Relaxed structures: Bi2BrI5

In a sheet of Bi2BrI5, a fraction x of the I atoms was replaced by Cl. Every composition used one cell of 8 atoms with 5 of these sites, and the atoms and the in-plane lattice relaxed.

A sheet of Bi2BrI5, relaxed in PBEsol (VASP):
8
Lattice="7.4932 0.0181 0 -3.6647 6.5359 0 0 0 16.6739" pbc="T T F"
I 1.308 2.24 6.528
I 4.956 0.021 6.576
I -2.416 4.327 6.576
Bi 3.769 2.201 8.364
Bi 0.066 4.364 8.364
Br 2.449 4.192 9.98
I 2.609 0.03 10.189
I -1.255 2.287 10.189

A sheet of Bi2BrI3Cl2, relaxed in PBEsol (VASP):
8
Lattice="7.169 0.0021 0 -3.5193 6.486 0 0 0 16.5432" pbc="T T F"
I 4.835 4.224 6.381
I 1.234 6.448 6.473
Cl 1.324 2.335 6.813
Bi 3.603 2.161 8.285
Bi 0.053 4.298 8.284
Cl -1.286 2.395 9.756
Br 2.382 4.128 9.974
I -1.065 6.449 10.115

A sheet of Bi2BrI2Cl3, relaxed in PBEsol (VASP):
8
Lattice="7.2217 -0.0101 0 -3.5559 6.2855 0 0 0 16.4647" pbc="T T F"
I 4.828 4.147 6.409
I 1.241 6.242 6.409
Cl 1.291 2.211 6.827
Bi 3.607 2.081 8.282
Bi 0.04 4.164 8.282
Cl 5.847 2.321 9.78
Cl -0.85 6.233 9.78
Br 2.324 3.978 10.003

A sheet of Bi2BrICl4, relaxed in PBEsol (VASP):
8
Lattice="7.2221 0.0378 0 -3.5145 6.0613 0 0 0 16.3862" pbc="T T F"
I -2.321 4.003 6.29
Cl 1.388 2.16 6.704
Cl 1.108 6.02 6.69
Bi 3.65 2.035 8.207
Bi 0.064 4.033 8.207
Cl 5.913 2.244 9.706
Cl -0.871 6.043 9.743
Br 2.385 3.921 9.913

A sheet of Bi2BrCl5, relaxed in PBEsol (VASP):
8
Lattice="7.0652 -0.0926 0 -3.551 6.1087 0 0 0 16.3077" pbc="T T F"
Cl 4.471 -0.058 6.571
Cl 1.288 2.204 6.585
Cl -2.247 3.866 6.571
Bi 3.519 1.972 8.128
Bi -0.011 4.034 8.128
Cl 5.756 2.098 9.665
Cl -0.999 6.045 9.665
Br 2.28 3.903 9.834
